Relaxed structures: PtNi5GeSi5

One point defect at a time was put into PtNi5GeSi5: Ni vacancy (site 1 of 5); Ni vacancy (site 3 of 5); Ni vacancy (site 4 of 5). The perfect cell has 24 atoms. Its lattice was held, and the atoms relaxed.

PtNi5GeSi5 (Pm), relaxed in r2SCAN:
{"group": "Pm", "cell": {"a": 5.648, "b": 3.324, "c": 7.81, "beta": 94.12}, "sites": [["Ge", "1a", 0.4258, 0, 0.267], ["Ni", "1a", 0.1269, 0, 0.4657], ["Ni", "1a", 0.4375, 0, 0.7766], ["Ni", "1a", 0.7657, 0, 0.1024], ["Ni", "1b", 0.0664, 0.5, 0.732], ["Ni", "1b", 0.3749, 0.5, 0.0307], ["Pt", "1b", 0.7474, 0.5, 0.3958], ["Si", "1a", 0.0949, 0, 0.9441], ["Si", "1a", 0.7864, 0, 0.6306], ["Si", "1b", 0.0586, 0.5, 0.2073], ["Si", "1b", 0.3956, 0.5, 0.5637], ["Si", "1b", 0.7202, 0.5, 0.884]]}

PtNi5GeSi5 (Pm), relaxed in PBEsol:
{"group": "Pm", "cell": {"a": 5.652, "b": 3.309, "c": 7.79, "beta": 94.48}, "sites": [["Ge", "1a", 0.4268, 0, 0.2675], ["Ni", "1a", 0.1248, 0, 0.464], ["Ni", "1a", 0.4371, 0, 0.7767], ["Ni", "1a", 0.7668, 0, 0.1032], ["Ni", "1b", 0.066, 0.5, 0.7313], ["Ni", "1b", 0.3763, 0.5, 0.0313], ["Pt", "1b", 0.7467, 0.5, 0.3951], ["Si", "1a", 0.0963, 0, 0.9441], ["Si", "1a", 0.7854, 0, 0.6301], ["Si", "1b", 0.0597, 0.5, 0.2091], ["Si", "1b", 0.3939, 0.5, 0.5628], ["Si", "1b", 0.7201, 0.5, 0.8848]]}

A neutral Ni vacancy (site 1 of 5) in PtNi5GeSi5 (Pm), 24-atom cell, relaxed in r2SCAN:
23
Lattice="-5.6453 -3.3237 0.1791 5.6453 -3.3237 -0.1791 -0.3141 3.3237 7.8032" pbc="T T T"
Si 5.058 -3.324 0.246
Si -0.509 -3.324 0.507
Si 1.57 -5.025 0.9
Si 1.57 -1.622 0.9
Ni 3.065 -3.324 1.628
Ni -0.49 -5.021 2.095
Ni -0.49 -1.627 2.095
Si 1.147 0 2.82
Si 1.03 -3.324 2.855
Si 3.234 -1.606 3.215
Si -2.412 -1.718 3.394
Ni -0.906 -3.324 4.148
Ni -0.891 0 4.157
Pt 1.239 -1.655 4.69
Pt -4.406 -1.668 4.869
Ge 3.04 0 5.645
Ge -2.637 0 5.762
Si -0.564 -1.63 6.206
Si -0.564 1.63 6.206
Ni 1.076 0 6.998
Ni -4.585 0 7.179
Ni -2.403 -1.609 7.651
Ni -2.403 1.609 7.651

A neutral Ni vacancy (site 1 of 5) in PtNi5GeSi5 (Pm), 24-atom cell, relaxed in PBEsol:
23
Lattice="-5.6485 -3.3091 0.1962 5.6485 -3.3091 -0.1962 -0.3384 3.3091 7.7824" pbc="T T T"
Si 5.047 -3.309 0.228
Si -0.523 -3.309 0.513
Si 1.57 -5.008 0.884
Si 1.57 -1.61 0.884
Ni 3.065 -3.309 1.613
Ni -0.491 -5.001 2.1
Ni -0.491 -1.617 2.1
Si 1.144 0 2.811
Si 1.033 -3.309 2.851
Si 3.238 -1.589 3.201
Si -2.411 -1.72 3.397
Ni -0.898 -3.309 4.163
Ni -0.897 0 4.158
Pt 1.229 -1.644 4.678
Pt -4.42 -1.665 4.874
Ge 3.015 0 5.618
Ge -2.663 0 5.744
Si -0.592 -1.622 6.175
Si -0.592 1.622 6.175
Ni 1.047 0 6.975
Ni -4.62 0 7.159
Ni -2.439 -1.595 7.632
Ni -2.439 1.595 7.632

A neutral Ni vacancy (site 3 of 5) in PtNi5GeSi5 (Pm), 24-atom cell, relaxed in r2SCAN:
23
Lattice="-5.6453 -3.3237 0.1791 5.6453 -3.3237 -0.1791 -0.3141 3.3237 7.8032" pbc="T T T"
Si 5.054 -3.324 0.294
Si -0.417 -3.324 0.386
Si 1.542 -4.955 0.814
Si 1.542 -1.692 0.814
Ni 3.117 -3.324 1.644
Ni -2.51 -3.324 1.816
Ni -0.44 -4.967 2.123
Ni -0.44 -1.68 2.123
Si 1.092 0 2.77
Si 1.114 -3.324 2.877
Si 3.288 -1.636 3.308
Si -2.357 -1.687 3.487
Ni -0.864 -3.324 4.243
Ni -0.909 0 4.231
Pt 1.229 -1.586 4.653
Pt -4.416 -1.738 4.832
Ge -2.697 0 5.766
Ge 2.951 0 5.757
Si -0.613 -1.704 6.165
Si -0.613 1.704 6.165
Ni -4.641 0 7.125
Ni -2.408 -1.595 7.646
Ni -2.408 1.595 7.646

A neutral Ni vacancy (site 3 of 5) in PtNi5GeSi5 (Pm), 24-atom cell, relaxed in PBEsol:
23
Lattice="-5.6485 -3.3091 0.1962 5.6485 -3.3091 -0.1962 -0.3384 3.3091 7.7824" pbc="T T T"
Si 5.049 -3.309 0.283
Si -0.432 -3.309 0.385
Si 1.538 -4.916 0.787
Si 1.538 -1.702 0.787
Ni 3.12 -3.309 1.635
Ni -2.531 -3.309 1.803
Ni -0.447 -4.936 2.124
Ni -0.447 -1.682 2.124
Si 1.083 0 2.751
Si 1.115 -3.309 2.879
Si 3.287 -1.615 3.295
Si -2.361 -1.694 3.491
Ni -0.919 0 4.227
Ni -0.86 -3.309 4.259
Pt 1.215 -1.571 4.64
Pt -4.433 -1.738 4.836
Ge -2.726 0 5.749
Ge 2.934 0 5.731
Si -0.625 -1.675 6.15
Si -0.625 1.675 6.15
Ni -4.668 0 7.114
Ni -2.438 -1.586 7.628
Ni -2.438 1.586 7.628

A neutral Ni vacancy (site 4 of 5) in PtNi5GeSi5 (Pm), 24-atom cell, relaxed in r2SCAN:
23
Lattice="-5.6453 -3.3237 0.1791 5.6453 -3.3237 -0.1791 -0.3141 3.3237 7.8032" pbc="T T T"
Si 5.093 -3.324 0.293
Si -0.548 -3.324 0.468
Si 1.543 -4.994 0.84
Si 1.543 -1.653 0.84
Ni 3.11 -3.324 1.625
Ni -2.521 -3.324 1.86
Ni -0.44 -4.971 2.139
Ni -0.44 -1.677 2.139
Si 1.105 -3.324 2.845
Si 1.083 0 2.843
Si 3.277 -1.674 3.29
Si -2.369 -1.649 3.469
Ni -0.903 0 4.229
Pt 1.195 -1.674 4.636
Pt -4.451 -1.65 4.815
Ge 3.1 0 5.547
Ge -2.676 0 5.804
Si -0.581 -1.623 6.219
Si -0.581 1.623 6.219
Ni 1.067 0 6.932
Ni -4.643 0 7.111
Ni -2.429 -1.658 7.635
Ni -2.429 1.658 7.635

A neutral Ni vacancy (site 4 of 5) in PtNi5GeSi5 (Pm), 24-atom cell, relaxed in PBEsol:
23
Lattice="-5.6485 -3.3091 0.1962 5.6485 -3.3091 -0.1962 -0.3384 3.3091 7.7824" pbc="T T T"
Si 5.087 -3.309 0.283
Si -0.561 -3.309 0.46
Si 1.546 -4.964 0.829
Si 1.546 -1.654 0.829
Ni 3.121 -3.309 1.632
Ni -2.528 -3.309 1.853
Ni -0.443 -4.941 2.138
Ni -0.443 -1.677 2.138
Si 1.11 -3.309 2.84
Si 1.077 0 2.83
Si 3.293 -1.64 3.296
Si -2.355 -1.669 3.492
Ni -0.91 0 4.226
Pt 1.178 -1.665 4.625
Pt -4.471 -1.644 4.821
Ge 3.071 0 5.512
Ge -2.706 0 5.791
Si -0.612 -1.622 6.185
Si -0.612 1.622 6.185
Ni 1.036 0 6.898
Ni -4.675 0 7.1
Ni -2.464 -1.656 7.614
Ni -2.464 1.656 7.614
